Relaxed structures: Ti3VC2Ge2

In Ti3VC2Ge2, every Ge atom was replaced by Si or Ga. Each began in the structure of Ti3VC2Ge2, and the atoms and the lattice relaxed within its symmetry.

Ti3VC2Ge2 (P3m1), relaxed in PBEsol (our DFT code):
{"group": "P3m1", "cell": {"a": 3.027, "c": 12.694}, "sites": [["C", "1c", "2/3", "1/3", 0.4174], ["C", "1c", "2/3", "1/3", 0.9085], ["Ge", "1a", 0, 0, 0.6717], ["Ge", "1b", "1/3", "2/3", 0.163], ["Ti", "1a", 0, 0, 0.3263], ["Ti", "1a", 0, 0, 0.9996], ["Ti", "1b", "1/3", "2/3", 0.509], ["V", "1b", "1/3", "2/3", 0.825]]}

Ti3VC2Ge2 (P3m1), relaxed in LDA (VASP):
{"group": "P3m1", "cell": {"a": 3.008, "c": 12.579}, "sites": [["C", "1c", "2/3", "1/3", 0.4174], ["C", "1c", "2/3", "1/3", 0.9085], ["Ge", "1a", 0, 0, 0.6717], ["Ge", "1b", "1/3", "2/3", 0.163], ["Ti", "1a", 0, 0, 0], ["Ti", "1a", 0, 0, 0.326], ["Ti", "1b", "1/3", "2/3", 0.5093], ["V", "1b", "1/3", "2/3", 0.8246]]}

Ti3VC2Ge2 (P3m1), relaxed in MS1 (VASP):
{"group": "P3m1", "cell": {"a": 3.053, "c": 12.75}, "sites": [["C", "1c", "2/3", "1/3", 0.4176], ["C", "1c", "2/3", "1/3", 0.9084], ["Ge", "1a", 0, 0, 0.6713], ["Ge", "1b", "1/3", "2/3", 0.1631], ["Ti", "1a", 0, 0, 0.326], ["Ti", "1a", 0, 0, 0.9998], ["Ti", "1b", "1/3", "2/3", 0.51], ["V", "1b", "1/3", "2/3", 0.8244]]}

Ti3VC2Ge2 (P3m1), relaxed in r2SCAN+rVV10 (our DFT code):
{"group": "P3m1", "cell": {"a": 3.051, "c": 12.687}, "sites": [["C", "1c", "2/3", "1/3", 0.4174], ["C", "1c", "2/3", "1/3", 0.9084], ["Ge", "1a", 0, 0, 0.6719], ["Ge", "1b", "1/3", "2/3", 0.1629], ["Ti", "1a", 0, 0, 0.3261], ["Ti", "1a", 0, 0, 0.9995], ["Ti", "1b", "1/3", "2/3", 0.5095], ["V", "1b", "1/3", "2/3", 0.8248]]}

Ti3VC2Ge2 (P3m1), relaxed in HSE06 (our DFT code):
{"group": "P3m1", "cell": {"a": 3.048, "c": 12.635}, "sites": [["C", "1c", "2/3", "1/3", 0.4175], ["C", "1c", "2/3", "1/3", 0.9081], ["Ge", "1a", 0, 0, 0.6726], ["Ge", "1b", "1/3", "2/3", 0.1627], ["Ti", "1a", 0, 0, 0.3269], ["Ti", "1a", 0, 0, 0.9971], ["Ti", "1b", "1/3", "2/3", 0.509], ["V", "1b", "1/3", "2/3", 0.8266]]}

Ti3VC2Si2 (P3m1), relaxed in MS1 (VASP):
{"group": "P3m1", "cell": {"a": 3.017, "c": 12.633}, "sites": [["C", "1c", "2/3", "1/3", 0.4179], ["C", "1c", "2/3", "1/3", 0.9079], ["Si", "1a", 0, 0, 0.6724], ["Si", "1b", "1/3", "2/3", 0.1628], ["Ti", "1a", 0, 0, 0.0024], ["Ti", "1a", 0, 0, 0.3236], ["Ti", "1b", "1/3", "2/3", 0.5125], ["V", "1b", "1/3", "2/3", 0.821]]}

Ti3VC2Si2 (P3m1), relaxed in r2SCAN+rVV10 (our DFT code):
{"group": "P3m1", "cell": {"a": 3.004, "c": 12.626}, "sites": [["C", "1c", "2/3", "1/3", 0.4176], ["C", "1c", "2/3", "1/3", 0.9081], ["Si", "1a", 0, 0, 0.6719], ["Si", "1b", "1/3", "2/3", 0.1631], ["Ti", "1a", 0, 0, 0.0027], ["Ti", "1a", 0, 0, 0.3239], ["Ti", "1b", "1/3", "2/3", 0.5116], ["V", "1b", "1/3", "2/3", 0.8217]]}

Ti3VC2Si2 (P3m1), relaxed in HSE06 (our DFT code):
{"group": "P3m1", "cell": {"a": 2.995, "c": 12.569}, "sites": [["C", "1c", "2/3", "1/3", 0.4177], ["C", "1c", "2/3", "1/3", 0.9078], ["Si", "1a", 0, 0, 0.6723], ["Si", "1b", "1/3", "2/3", 0.1631], ["Ti", "1a", 0, 0, 0.0012], ["Ti", "1a", 0, 0, 0.3244], ["Ti", "1b", "1/3", "2/3", 0.5114], ["V", "1b", "1/3", "2/3", 0.8225]]}

Ti3VC2Ga2 (P3m1), relaxed in PBEsol (our DFT code):
{"group": "P3m1", "cell": {"a": 3.004, "c": 13.154}, "sites": [["C", "1c", "2/3", "1/3", 0.4171], ["C", "1c", "2/3", "1/3", 0.9089], ["Ga", "1a", 0, 0, 0.6704], ["Ga", "1b", "1/3", "2/3", 0.1636], ["Ti", "1a", 0, 0, 0.3301], ["Ti", "1a", 0, 0, 0.9969], ["Ti", "1b", "1/3", "2/3", 0.5048], ["V", "1b", "1/3", "2/3", 0.8286]]}

Ti3VC2Ga2 (P3m1), relaxed in LDA (VASP):
{"group": "P3m1", "cell": {"a": 2.983, "c": 13.022}, "sites": [["C", "1c", "2/3", "1/3", 0.4172], ["C", "1c", "2/3", "1/3", 0.9088], ["Ga", "1a", 0, 0, 0.6703], ["Ga", "1b", "1/3", "2/3", 0.1636], ["Ti", "1a", 0, 0, 0.3297], ["Ti", "1a", 0, 0, 0.9974], ["Ti", "1b", "1/3", "2/3", 0.5054], ["V", "1b", "1/3", "2/3", 0.828]]}

Ti3VC2Ga2 (P3m1), relaxed in MS1 (VASP):
{"group": "P3m1", "cell": {"a": 3.028, "c": 13.203}, "sites": [["C", "1c", "2/3", "1/3", 0.4174], ["C", "1c", "2/3", "1/3", 0.9086], ["Ga", "1a", 0, 0, 0.6703], ["Ga", "1b", "1/3", "2/3", 0.1635], ["Ti", "1a", 0, 0, 0.3296], ["Ti", "1a", 0, 0, 0.998], ["Ti", "1b", "1/3", "2/3", 0.506], ["V", "1b", "1/3", "2/3", 0.827]]}

Ti3VC2Ga2 (P3m1), relaxed in r2SCAN+rVV10 (our DFT code):
{"group": "P3m1", "cell": {"a": 3.018, "c": 13.186}, "sites": [["C", "1c", "2/3", "1/3", 0.4171], ["C", "1c", "2/3", "1/3", 0.9088], ["Ga", "1a", 0, 0, 0.6705], ["Ga", "1b", "1/3", "2/3", 0.1636], ["Ti", "1a", 0, 0, 0.3298], ["Ti", "1a", 0, 0, 0.9974], ["Ti", "1b", "1/3", "2/3", 0.5052], ["V", "1b", "1/3", "2/3", 0.8282]]}

Ti3VC2Ga2 (P3m1), relaxed in HSE06 (our DFT code):
{"group": "P3m1", "cell": {"a": 3.01, "c": 13.211}, "sites": [["C", "1c", "2/3", "1/3", 0.4171], ["C", "1c", "2/3", "1/3", 0.9084], ["Ga", "1a", 0, 0, 0.6711], ["Ga", "1b", "1/3", "2/3", 0.1636], ["Ti", "1a", 0, 0, 0.3308], ["Ti", "1a", 0, 0, 0.9962], ["Ti", "1b", "1/3", "2/3", 0.5042], ["V", "1b", "1/3", "2/3", 0.8291]]}

Ti3VC2Si2 (P3m1), held on the lattice of Ti3VC2Ge2, relaxed in r2SCAN (our DFT code):
{"group": "P3m1", "cell": {"a": 3.059, "c": 12.71}, "sites": [["C", "1c", "2/3", "1/3", 0.4177], ["C", "1c", "2/3", "1/3", 0.908], ["Si", "1a", 0, 0, 0.6724], ["Si", "1b", "1/3", "2/3", 0.1629], ["Ti", "1a", 0, 0, 0.0011], ["Ti", "1a", 0, 0, 0.325], ["Ti", "1b", "1/3", "2/3", 0.511], ["V", "1b", "1/3", "2/3", 0.8225]]}

Ti3VC2Si2 (P3m1), held on the lattice of Ti3VC2Ge2, relaxed in PBEsol (our DFT code):
{"group": "P3m1", "cell": {"a": 3.027, "c": 12.694}, "sites": [["C", "1c", "2/3", "1/3", 0.4176], ["C", "1c", "2/3", "1/3", 0.9081], ["Si", "1a", 0, 0, 0.6722], ["Si", "1b", "1/3", "2/3", 0.1629], ["Ti", "1a", 0, 0, 0.0012], ["Ti", "1a", 0, 0, 0.325], ["Ti", "1b", "1/3", "2/3", 0.5106], ["V", "1b", "1/3", "2/3", 0.8227]]}

Ti3VC2Si2 (P3m1), held on the lattice of Ti3VC2Ge2, relaxed in MS1 (VASP):
{"group": "P3m1", "cell": {"a": 3.053, "c": 12.752}, "sites": [["C", "1c", "2/3", "1/3", 0.4185], ["C", "1c", "2/3", "1/3", 0.9072], ["Si", "1a", 0, 0, 0.6724], ["Si", "1b", "1/3", "2/3", 0.163], ["Ti", "1a", 0, 0, 0.0009], ["Ti", "1a", 0, 0, 0.3253], ["Ti", "1b", "1/3", "2/3", 0.5123], ["V", "1b", "1/3", "2/3", 0.8209]]}

Ti3VC2Si2 (P3m1), held on the lattice of Ti3VC2Ge2, relaxed in r2SCAN+rVV10 (our DFT code):
{"group": "P3m1", "cell": {"a": 3.051, "c": 12.687}, "sites": [["C", "1c", "2/3", "1/3", 0.4177], ["C", "1c", "2/3", "1/3", 0.908], ["Si", "1a", 0, 0, 0.6723], ["Si", "1b", "1/3", "2/3", 0.1629], ["Ti", "1a", 0, 0, 0.0014], ["Ti", "1a", 0, 0, 0.3248], ["Ti", "1b", "1/3", "2/3", 0.5112], ["V", "1b", "1/3", "2/3", 0.8223]]}

Ti3VC2Si2 (P3m1), held on the lattice of Ti3VC2Ge2, relaxed in HSE06 (our DFT code):
{"group": "P3m1", "cell": {"a": 3.048, "c": 12.632}, "sites": [["C", "1c", "2/3", "1/3", 0.4178], ["C", "1c", "2/3", "1/3", 0.9076], ["Si", "1a", 0, 0, 0.6731], ["Si", "1b", "1/3", "2/3", 0.1627], ["Ti", "1a", 0, 0, 0.3254], ["Ti", "1a", 0, 0, 0.9991], ["Ti", "1b", "1/3", "2/3", 0.5111], ["V", "1b", "1/3", "2/3", 0.8237]]}
